Relaxed structures: Pd6GeSi2

In Pd6GeSi2, one Si atom in 6 (site 1 of 2) was replaced by Al or Bi. All runs used one cell of 27 atoms, in which the atoms and the lattice relaxed.

Al substituting for Si (site 1 of 2) in Pd6GeSi2 (P3), 1 in 6, relaxed in PBE (VASP):
{"group": "R3", "cell": {"a": 11.546, "c": 10.396}, "sites": [["Al", "3a", 0, 0, 0.669], ["Ge", "9b", 0.002, 0.3352, 0.3305], ["Pd", "9b", 0.0675, 0.1791, 0.1691], ["Pd", "9b", 0.0725, 0.1953, 0.5016], ["Pd", "9b", 0.0735, 0.202, 0.8304], ["Pd", "9b", 0.1689, 0.7551, 0.3327], ["Pd", "9b", 0.1755, 0.7528, 0.6608], ["Pd", "9b", 0.1757, 0.7581, 0.0071], ["Si", "3a", 0, 0, 0.3461], ["Si", "3a", 0, 0, 0.9874], ["Si", "9b", 0.0079, 0.6697, 0.8336]]}

Bi substituting for Si (site 1 of 2) in Pd6GeSi2 (P3), 1 in 6, relaxed in PBE (VASP):
{"group": "R3", "cell": {"a": 11.707, "c": 10.446}, "sites": [["Bi", "3a", 0, 0, 0.0049], ["Ge", "9b", 0.0002, 0.3352, 0.3312], ["Pd", "9b", 0.0666, 0.1753, 0.5045], ["Pd", "9b", 0.0751, 0.2119, 0.8299], ["Pd", "9b", 0.0781, 0.2238, 0.1664], ["Pd", "9b", 0.1588, 0.7531, 0.6598], ["Pd", "9b", 0.1762, 0.7558, 0.3481], ["Pd", "9b", 0.1781, 0.7481, 0.9885], ["Si", "3a", 0, 0, 0.3309], ["Si", "3a", 0, 0, 0.6838], ["Si", "9b", 0.0176, 0.6759, 0.165]]}
